Relaxed structures from a DFT study of As on S's site in WS2 (P63/mmc)

They can include metastable forms and reference structures, such as a clean host or a free molecule. Learned potentials proposed many of the starting structures, and made any amorphous part.

A periodic cell (AsS35W18, charge -1), relaxed in r2SCAN+rVV10:
54
Lattice="9.5115 0 0 4.7557 8.2372 0 0 0 12.4942" pbc="T T T"
S 1.587 0.916 1.563
S 4.759 0.914 1.563
S 7.931 0.916 1.564
S 3.173 3.66 1.563
S 6.345 3.659 1.563
S 9.515 3.658 1.564
S 4.758 6.406 1.562
S 7.929 6.405 1.562
S 11.1 6.405 1.563
W 3.168 1.823 3.122
W 6.338 1.824 3.122
W 9.509 1.824 3.126
W 4.754 4.57 3.12
W 7.925 4.569 3.122
W 11.094 4.569 3.122
W 6.339 7.316 3.12
W 9.509 7.315 3.122
W 12.679 7.316 3.121
S 1.589 0.912 4.684
S 4.759 0.913 4.681
S 7.928 0.912 4.684
S 3.176 3.659 4.681
S 6.344 3.66 4.681
S 9.515 3.659 4.684
S 4.76 6.405 4.681
S 7.929 6.405 4.68
S 11.1 6.405 4.681
As 9.512 1.827 7.604
S 3.168 1.824 7.817
S 6.341 1.825 7.816
S 4.753 4.571 7.813
S 7.923 4.574 7.823
S 11.093 4.572 7.819
S 6.341 7.315 7.823
S 9.509 7.318 7.83
S 12.68 7.319 7.816
W 1.597 0.911 9.373
W 4.763 0.921 9.382
W 7.93 0.915 9.371
W 3.178 3.663 9.372
W 6.339 3.662 9.373
W 9.516 3.671 9.373
W 4.758 6.401 9.373
W 7.929 6.407 9.386
W 11.106 6.408 9.382
S 3.172 1.832 10.932
S 6.341 1.833 10.934
S 9.512 1.827 10.908
S 4.751 4.569 10.933
S 7.915 4.567 10.933
S 11.103 4.571 10.932
S 6.33 7.31 10.934
S 9.513 7.319 10.937
S 12.688 7.314 10.934

A periodic cell (AsS35W18, atomic moments summing to 0.9 μB), relaxed in r2SCAN+rVV10:
54
Lattice="9.5115 0 0 4.7557 8.2372 0 0 0 12.4942" pbc="T T T"
S 1.588 0.913 1.569
S 4.76 0.913 1.569
S 7.931 0.913 1.57
S 3.174 3.658 1.57
S 6.345 3.657 1.57
S 9.516 3.658 1.569
S 4.759 6.404 1.57
S 7.93 6.404 1.569
S 11.101 6.404 1.57
W 3.167 1.823 3.128
W 6.339 1.823 3.128
W 9.509 1.824 3.128
W 4.753 4.569 3.127
W 7.924 4.568 3.127
W 11.093 4.569 3.128
W 6.338 7.315 3.127
W 9.508 7.315 3.127
W 12.679 7.315 3.128
S 1.587 0.915 4.685
S 4.758 0.915 4.684
S 7.931 0.916 4.686
S 3.175 3.661 4.684
S 6.344 3.661 4.684
S 9.514 3.659 4.685
S 4.759 6.406 4.684
S 7.929 6.407 4.683
S 11.099 6.407 4.684
As 9.511 1.827 7.61
S 3.17 1.823 7.816
S 6.337 1.824 7.815
S 4.752 4.569 7.814
S 7.921 4.574 7.824
S 11.095 4.573 7.819
S 6.341 7.311 7.822
S 9.51 7.317 7.831
S 12.678 7.315 7.816
W 1.598 0.911 9.364
W 4.763 0.922 9.378
W 7.932 0.917 9.361
W 3.179 3.662 9.367
W 6.339 3.66 9.367
W 9.516 3.675 9.367
W 4.758 6.402 9.367
W 7.931 6.408 9.38
W 11.107 6.408 9.379
S 3.17 1.831 10.925
S 6.342 1.833 10.924
S 9.512 1.828 10.897
S 4.751 4.57 10.922
S 7.913 4.569 10.924
S 11.103 4.571 10.925
S 6.331 7.311 10.924
S 9.512 7.32 10.93
S 12.689 7.316 10.924

A periodic cell (AsS75W38, atomic moments summing to 0.9 μB), relaxed in r2SCAN+rVV10:
114
Lattice="-11.0967 -8.2372 0 -12.6819 5.4914 0 -6.341 0 -12.4942" pbc="T T T"
S -15.853 -7.321 -10.932
S -23.779 -4.576 -10.932
S -20.609 -4.575 -10.932
S -17.439 -4.575 -10.932
S -14.267 -4.575 -10.932
S -25.364 -1.83 -10.932
S -22.194 -1.83 -10.931
S -19.024 -1.829 -10.931
S -15.853 -1.829 -10.932
S -12.683 -1.829 -10.931
S -9.512 -1.829 -10.931
S -23.779 0.916 -10.931
S -20.609 0.916 -10.93
S -17.438 0.916 -10.931
S -14.267 0.916 -10.932
S -11.098 0.916 -10.932
S -7.927 0.916 -10.932
S -19.024 3.662 -10.931
S -15.853 3.661 -10.932
W -17.438 -6.405 -9.369
W -14.267 -6.405 -9.371
W -25.364 -3.66 -9.37
W -22.194 -3.66 -9.369
W -19.023 -3.659 -9.37
W -15.852 -3.659 -9.371
W -12.682 -3.659 -9.37
W -23.779 -0.914 -9.369
W -20.608 -0.914 -9.369
W -17.438 -0.914 -9.369
W -14.267 -0.914 -9.37
W -11.097 -0.913 -9.37
W -7.927 -0.914 -9.37
W -22.194 1.832 -9.369
W -19.023 1.832 -9.369
W -15.852 1.831 -9.37
W -12.682 1.832 -9.37
W -9.512 1.832 -9.37
W -17.437 4.577 -9.371
S -15.853 -7.322 -7.811
S -20.609 -4.576 -7.809
S -17.439 -4.575 -7.811
S -14.269 -4.576 -7.81
S -11.099 -4.576 -7.808
S -25.366 -1.83 -7.809
S -22.195 -1.83 -7.808
S -19.024 -1.83 -7.809
S -15.854 -1.83 -7.809
S -12.684 -1.83 -7.809
S -9.513 -1.83 -7.809
S -20.61 0.916 -7.808
S -17.439 0.916 -7.809
S -14.268 0.916 -7.809
S -11.098 0.916 -7.809
S -7.927 0.916 -7.81
S -19.024 3.662 -7.809
S -15.854 3.661 -7.809
S -12.684 3.661 -7.809
As -17.438 -6.406 -4.878
S -14.264 -6.405 -4.682
S -11.098 -6.403 -4.682
S -22.201 -3.656 -4.682
S -19.027 -3.657 -4.682
S -15.85 -3.658 -4.682
S -12.675 -3.656 -4.683
S -9.508 -3.661 -4.682
S -20.609 -0.917 -4.681
S -17.436 -0.921 -4.678
S -14.263 -0.914 -4.68
S -11.092 -0.911 -4.679
S -7.926 -0.92 -4.682
S -4.755 -0.922 -4.682
S -19.022 1.822 -4.682
S -15.853 1.827 -4.68
S -12.684 1.834 -4.68
S -9.516 1.834 -4.681
S -14.273 4.58 -4.678
W -12.681 -7.318 -3.12
W -20.619 -4.57 -3.126
W -17.44 -4.571 -3.131
W -14.259 -4.571 -3.127
W -11.094 -4.574 -3.123
W -7.928 -4.58 -3.122
W -22.198 -1.828 -3.123
W -19.028 -1.831 -3.119
W -15.847 -1.83 -3.119
W -12.677 -1.828 -3.122
W -9.512 -1.835 -3.12
W -6.342 -1.842 -3.126
W -17.439 0.907 -3.122
W -14.268 0.914 -3.122
W -11.103 0.919 -3.119
W -7.938 0.908 -3.129
W -4.752 0.909 -3.132
W -15.856 3.654 -3.119
W -12.69 3.665 -3.122
S -14.266 -6.399 -1.568
S -11.097 -6.403 -1.562
S -22.2 -3.658 -1.563
S -19.032 -3.663 -1.566
S -15.845 -3.663 -1.567
S -12.678 -3.658 -1.564
S -9.509 -3.663 -1.561
S -6.341 -3.667 -1.563
S -20.612 -0.917 -1.562
S -17.437 -0.92 -1.562
S -14.262 -0.915 -1.562
S -11.093 -0.912 -1.562
S -7.922 -0.924 -1.564
S -4.762 -0.923 -1.565
S -15.854 1.826 -1.562
S -12.686 1.835 -1.562
S -9.517 1.839 -1.565
S -6.343 1.828 -1.591
S -14.272 4.579 -1.563

A periodic cell (AsS75W38, charge -1), relaxed in r2SCAN+rVV10:
114
Lattice="-11.0967 -8.2372 0 -12.6819 5.4914 0 -6.341 0 -12.4942" pbc="T T T"
S -15.855 -7.323 -10.933
S -23.78 -4.578 -10.933
S -20.61 -4.578 -10.934
S -17.439 -4.578 -10.934
S -14.268 -4.577 -10.933
S -25.365 -1.832 -10.933
S -22.195 -1.832 -10.932
S -19.024 -1.831 -10.933
S -15.853 -1.831 -10.933
S -12.683 -1.831 -10.932
S -9.513 -1.832 -10.933
S -23.78 0.914 -10.932
S -20.61 0.914 -10.932
S -17.439 0.914 -10.932
S -14.268 0.914 -10.933
S -11.099 0.914 -10.934
S -7.927 0.914 -10.934
S -19.025 3.659 -10.933
S -15.853 3.659 -10.934
W -17.438 -6.408 -9.369
W -14.267 -6.407 -9.373
W -25.365 -3.662 -9.371
W -22.194 -3.662 -9.371
W -19.024 -3.662 -9.372
W -15.853 -3.661 -9.373
W -12.682 -3.661 -9.371
W -23.779 -0.916 -9.37
W -20.609 -0.916 -9.37
W -17.438 -0.916 -9.37
W -14.267 -0.916 -9.37
W -11.097 -0.916 -9.37
W -7.927 -0.916 -9.372
W -22.194 1.83 -9.37
W -19.023 1.829 -9.371
W -15.853 1.83 -9.37
W -12.682 1.83 -9.37
W -9.512 1.829 -9.372
W -17.438 4.575 -9.373
S -15.851 -7.325 -7.81
S -20.609 -4.578 -7.809
S -17.439 -4.575 -7.81
S -14.269 -4.577 -7.809
S -11.098 -4.577 -7.808
S -25.366 -1.832 -7.809
S -22.194 -1.832 -7.808
S -19.024 -1.832 -7.808
S -15.853 -1.832 -7.808
S -12.683 -1.832 -7.808
S -9.512 -1.831 -7.808
S -20.609 0.914 -7.808
S -17.438 0.914 -7.808
S -14.268 0.914 -7.808
S -11.097 0.915 -7.808
S -7.929 0.913 -7.809
S -19.024 3.66 -7.809
S -15.854 3.66 -7.809
S -12.683 3.66 -7.808
As -17.438 -6.406 -4.878
S -14.267 -6.406 -4.68
S -11.099 -6.404 -4.681
S -22.199 -3.658 -4.681
S -19.025 -3.66 -4.68
S -15.852 -3.66 -4.68
S -12.678 -3.657 -4.682
S -9.509 -3.661 -4.681
S -20.61 -0.918 -4.681
S -17.438 -0.92 -4.677
S -14.265 -0.915 -4.68
S -11.093 -0.912 -4.678
S -7.927 -0.917 -4.68
S -4.756 -0.917 -4.68
S -19.023 1.825 -4.681
S -15.855 1.829 -4.679
S -12.684 1.834 -4.68
S -9.514 1.832 -4.679
S -14.273 4.579 -4.677
W -12.68 -7.319 -3.116
W -20.617 -4.571 -3.121
W -17.439 -4.57 -3.122
W -14.26 -4.571 -3.121
W -11.095 -4.574 -3.119
W -7.928 -4.58 -3.119
W -22.198 -1.828 -3.119
W -19.027 -1.83 -3.115
W -15.848 -1.829 -3.115
W -12.679 -1.828 -3.118
W -9.512 -1.835 -3.116
W -6.342 -1.839 -3.12
W -17.439 0.91 -3.118
W -14.269 0.915 -3.119
W -11.103 0.918 -3.115
W -7.936 0.91 -3.122
W -4.751 0.911 -3.123
W -15.855 3.656 -3.115
W -12.688 3.664 -3.118
S -14.264 -6.398 -1.559
S -11.096 -6.403 -1.557
S -22.199 -3.658 -1.557
S -19.032 -3.661 -1.558
S -15.844 -3.661 -1.559
S -12.678 -3.658 -1.558
S -9.51 -3.663 -1.556
S -6.342 -3.666 -1.557
S -20.612 -0.916 -1.556
S -17.437 -0.918 -1.557
S -14.263 -0.914 -1.556
S -11.094 -0.913 -1.557
S -7.923 -0.923 -1.557
S -4.761 -0.923 -1.558
S -15.854 1.826 -1.556
S -12.686 1.835 -1.557
S -9.517 1.839 -1.558
S -6.342 1.83 -1.582
S -14.271 4.579 -1.557

A periodic cell (AsS35W18, net moment 1 μB), relaxed in HSE06:
54
Lattice="9.5115 0 0 4.7557 8.2372 0 0 0 12.4942" pbc="T T T"
S 1.587 0.912 1.579
S 4.759 0.912 1.579
S 7.93 0.912 1.58
S 3.173 3.657 1.58
S 6.344 3.656 1.579
S 9.515 3.657 1.579
S 4.758 6.403 1.58
S 7.929 6.403 1.579
S 11.1 6.403 1.58
W 3.168 1.823 3.128
W 6.339 1.823 3.128
W 9.509 1.824 3.129
W 4.753 4.569 3.127
W 7.924 4.568 3.127
W 11.093 4.569 3.128
W 6.338 7.315 3.127
W 9.509 7.315 3.127
W 12.679 7.315 3.128
S 1.586 0.914 4.675
S 4.757 0.914 4.674
S 7.93 0.915 4.676
S 3.173 3.66 4.674
S 6.343 3.66 4.674
S 9.513 3.658 4.675
S 4.758 6.405 4.673
S 7.928 6.406 4.673
S 11.098 6.406 4.674
As 9.512 1.828 7.62
S 3.171 1.824 7.827
S 6.339 1.825 7.825
S 4.753 4.569 7.824
S 7.922 4.575 7.834
S 11.096 4.574 7.83
S 6.342 7.312 7.832
S 9.511 7.318 7.841
S 12.68 7.316 7.826
W 1.597 0.911 9.364
W 4.763 0.922 9.378
W 7.932 0.916 9.361
W 3.179 3.662 9.367
W 6.339 3.66 9.367
W 9.516 3.675 9.367
W 4.757 6.402 9.367
W 7.931 6.408 9.38
W 11.107 6.408 9.379
S 3.171 1.832 10.915
S 6.343 1.834 10.914
S 9.514 1.829 10.887
S 4.752 4.571 10.912
S 7.914 4.57 10.914
S 11.104 4.572 10.915
S 6.332 7.312 10.913
S 9.513 7.321 10.92
S 12.69 7.317 10.914

A periodic cell (AsS35W18, charge -1), relaxed in HSE06:
54
Lattice="9.5115 0 0 4.7557 8.2372 0 0 0 12.4942" pbc="T T T"
S 1.585 0.915 1.573
S 4.758 0.913 1.573
S 7.929 0.914 1.574
S 3.172 3.659 1.573
S 6.344 3.658 1.573
S 9.514 3.657 1.574
S 4.757 6.405 1.572
S 7.928 6.403 1.572
S 11.099 6.404 1.573
W 3.168 1.823 3.122
W 6.339 1.824 3.122
W 9.509 1.824 3.127
W 4.754 4.57 3.12
W 7.925 4.569 3.122
W 11.094 4.569 3.122
W 6.339 7.316 3.12
W 9.509 7.315 3.122
W 12.679 7.316 3.121
S 1.588 0.911 4.674
S 4.758 0.912 4.671
S 7.927 0.911 4.674
S 3.174 3.659 4.671
S 6.342 3.659 4.671
S 9.514 3.658 4.673
S 4.758 6.404 4.67
S 7.928 6.404 4.67
S 11.099 6.404 4.671
As 9.514 1.828 7.614
S 3.169 1.825 7.828
S 6.343 1.826 7.826
S 4.754 4.571 7.823
S 7.925 4.575 7.834
S 11.094 4.573 7.829
S 6.343 7.316 7.833
S 9.511 7.319 7.84
S 12.681 7.32 7.826
W 1.597 0.911 9.373
W 4.763 0.92 9.382
W 7.93 0.915 9.371
W 3.178 3.663 9.372
W 6.339 3.662 9.373
W 9.516 3.671 9.373
W 4.758 6.401 9.373
W 7.929 6.407 9.386
W 11.106 6.408 9.382
S 3.173 1.833 10.922
S 6.342 1.834 10.924
S 9.513 1.829 10.898
S 4.752 4.57 10.923
S 7.916 4.568 10.923
S 11.104 4.572 10.922
S 6.331 7.311 10.924
S 9.515 7.32 10.927
S 12.689 7.315 10.924

A periodic cell (AsS35W18, net moment 1 μB), relaxed in DD-RSH-CAM:
54
Lattice="9.5115 0 0 4.7557 8.2372 0 0 0 12.4942" pbc="T T T"
S 1.588 0.913 1.576
S 4.759 0.913 1.576
S 7.93 0.913 1.577
S 3.174 3.658 1.577
S 6.344 3.657 1.576
S 9.515 3.658 1.576
S 4.758 6.403 1.576
S 7.929 6.404 1.576
S 11.1 6.404 1.577
W 3.168 1.824 3.127
W 6.339 1.824 3.128
W 9.509 1.824 3.128
W 4.754 4.569 3.127
W 7.924 4.569 3.126
W 11.094 4.569 3.127
W 6.338 7.315 3.126
W 9.509 7.316 3.127
W 12.679 7.315 3.127
S 1.587 0.914 4.676
S 4.758 0.914 4.677
S 7.929 0.914 4.677
S 3.174 3.66 4.677
S 6.343 3.66 4.677
S 9.513 3.659 4.676
S 4.758 6.405 4.677
S 7.928 6.406 4.676
S 11.099 6.406 4.677
As 9.512 1.828 7.622
S 3.172 1.824 7.825
S 6.337 1.824 7.823
S 4.753 4.57 7.823
S 7.922 4.576 7.832
S 11.096 4.574 7.827
S 6.342 7.311 7.83
S 9.511 7.318 7.838
S 12.678 7.315 7.824
W 1.598 0.91 9.365
W 4.762 0.922 9.378
W 7.931 0.916 9.363
W 3.179 3.662 9.367
W 6.339 3.66 9.367
W 9.516 3.675 9.368
W 4.757 6.402 9.367
W 7.931 6.408 9.38
W 11.107 6.407 9.379
S 3.172 1.833 10.917
S 6.342 1.834 10.917
S 9.513 1.828 10.891
S 4.752 4.57 10.913
S 7.913 4.57 10.917
S 11.105 4.572 10.918
S 6.331 7.31 10.916
S 9.513 7.32 10.922
S 12.69 7.315 10.917

A periodic cell (AsS35W18, charge -1), relaxed in DD-RSH-CAM:
54
Lattice="9.5115 0 0 4.7557 8.2372 0 0 0 12.4942" pbc="T T T"
S 1.586 0.915 1.57
S 4.758 0.913 1.569
S 7.93 0.915 1.57
S 3.172 3.659 1.569
S 6.344 3.659 1.569
S 9.514 3.658 1.57
S 4.758 6.405 1.569
S 7.928 6.404 1.568
S 11.099 6.405 1.569
W 3.169 1.824 3.12
W 6.339 1.824 3.12
W 9.509 1.824 3.124
W 4.754 4.57 3.119
W 7.924 4.57 3.119
W 11.095 4.57 3.12
W 6.339 7.315 3.119
W 9.509 7.315 3.12
W 12.68 7.315 3.119
S 1.589 0.911 4.672
S 4.758 0.912 4.672
S 7.927 0.911 4.673
S 3.174 3.659 4.671
S 6.343 3.659 4.671
S 9.514 3.66 4.672
S 4.759 6.404 4.671
S 7.929 6.404 4.671
S 11.099 6.404 4.671
As 9.512 1.829 7.618
S 3.169 1.824 7.826
S 6.341 1.825 7.825
S 4.754 4.571 7.824
S 7.925 4.576 7.833
S 11.094 4.574 7.828
S 6.343 7.315 7.832
S 9.511 7.318 7.838
S 12.68 7.319 7.826
W 1.598 0.911 9.375
W 4.762 0.919 9.383
W 7.927 0.914 9.375
W 3.178 3.662 9.374
W 6.34 3.662 9.375
W 9.516 3.672 9.376
W 4.758 6.402 9.375
W 7.93 6.408 9.387
W 11.104 6.408 9.384
S 3.174 1.833 10.927
S 6.34 1.834 10.928
S 9.513 1.827 10.902
S 4.753 4.57 10.925
S 7.914 4.569 10.928
S 11.105 4.572 10.927
S 6.332 7.31 10.928
S 9.514 7.32 10.93
S 12.689 7.313 10.929
